Crystal record: La3Y3P2S4 (Cm)

La3Y3P2S4 was derived from Y3PS2 (Immm) by rearranging the P and S atoms into a pattern of space group C2/m, then replacing 50% of the Y by La in an ordered pattern.

Method
VASP relaxed the cell in r2SCAN, with PBE PAW potentials (P, S, Y_sv, La), a 450 eV cutoff, Gaussian smearing of 0.1 eV. A copy was also relaxed with PBEsol (VASP).

Computing times, on virtual CPUs of a shared Intel Xeon server
Method | k-points | One run
r2SCAN (VASP) | 6×5×6 | 7.9 min on 16 CPUs
PBEsol (VASP) | 6×5×6 | 3.2 min on 8 CPUs
One run is the wall time to compute the 12-atom cell from scratch, at fixed geometry with those k-points, plus any analysis of its bands, orbitals and charges, which differs between methods.

The formation energy's elemental references include orthorhombic P and the S8 molecule. The density of states is a broadened average over interpolated bands, and can be 20% or more from the value at the Fermi level itself.

Structure
data_La3Y3P2S4
_symmetry_space_group_name_H-M 'Cm'
_symmetry_Int_Tables_number 8
_cell_length_a 7.071
_cell_length_b 12.223
_cell_length_c 7.053
_cell_angle_alpha 90
_cell_angle_beta 109.26
_cell_angle_gamma 90
loop_
_atom_site_label
_atom_site_fract_x
_atom_site_fract_y
_atom_site_fract_z
P1 0.0762 0.3328 0.2542
S1 0.0941 0.1668 0.7457
S2 0.105 0 0.2599
S3 0.5543 0 0.7395
La1 0.3327 0.3352 0.0037
Y1 0.3319 0.1716 0.4915
La2 0.8284 0 0.4989
Y2 0.3427 0 0.0116

Properties
Property | Method and value
Formation energy (eV/atom) | r2SCAN gives −2.234, PBEsol gives −2.031
Volume per atom (Å³) | r2SCAN gives 23.98, PBEsol gives 23.04
Density of states within 0.4 eV of E_F (states/eV per atom) | r2SCAN gives 0.40, PBEsol gives 0.40

It has no band gap in r2SCAN, and the states at the Fermi level are mainly Y d and La d. r2SCAN in the program GPAW has no result, as it didn't converge within the allowed steps.

Stability
At 0 K, the machine-learned potential PET-MAD-S 1.6 finds no imaginary vibration at the zone centre. Its r2SCAN energy of mixing from Y3PS2 and La3PS2 in the C2/m structure is +19 meV/atom.